Computed properties of CdCo2SnO6 (R3)

This crystal was modelled from CdTi2SnO6 (R3; itself made from CdTiO3 by substitution) by replacing Ti by Co.

How was it computed?
The geometry is from PBEsol (Quantum ESPRESSO, 60 Ry cutoff) under symmetry constraints. Single-point runs followed with the hybrid HSEsol (VASP) and PBEsol+U (VASP; U = 3 eV on Ti d, U = 3.25 eV on V d, U = 3.32 eV on Co d).

Computing times, on virtual CPUs of a shared server
Method | k-points | One run
PBEsol (Quantum ESPRESSO) | 7×7×7 | 3.1 min on 8 CPUs
PBEsol+U (VASP) | 7×7×7 | not given
mBJ (VASP) | 7×7×7 | not given
HSEsol (VASP) | 4×4×4 | not given
One run is the wall time to compute the 10-atom cell from scratch, at fixed geometry with those k-points, plus any analysis of its bands, orbitals and charges, which differs between methods.

The properties listed below are for a state with no moment on Co.

Where are the atoms?
The crystal is trigonal (R3). Its primitive cell in fractional coordinates:
a, b, c = 5.498, 5.498, 5.498 Å; α, β, γ = 55.26°, 55.26°, 55.26°
O 0.9402 0.5556 0.2229
O 0.2229 0.9402 0.5556
O 0.5556 0.2229 0.9402
O 0.0123 0.4441 0.8127
O 0.4441 0.8127 0.0123
O 0.8127 0.0123 0.4441
Co 0.1584 0.1584 0.1584
Co 0.84 0.84 0.84
Cd 0.3763 0.3763 0.3763
Sn 0.6375 0.6375 0.6375

What does the calculation predict?
Property | Method and value
Band gap (eV) | PBEsol gives 0.63, HSEsol gives 3.19, PBEsol+U gives 1.52
Formation energy (eV/atom) | PBEsol gives −1.206
Volume per atom (Å³) | PBEsol gives 10.46
Harmonic-mean electron mass (m_e) | PBEsol+U gives 2.105
Harmonic-mean hole mass (m_e) | PBEsol+U gives 2.42

In PBEsol the gap is indirect; the valence edge is mainly Co d and O p; the conduction edge is mainly Co d and O p. In VASP, PBEsol gives a band gap of 0.54 eV. mBJ in the program VASP disagrees on the harmonic-mean hole mass, giving 3.12 m_e.

What is known of its stability?
At 0 K, the machine-learned potential PET-OMat-S finds no imaginary vibration in a supercell of 80 atoms.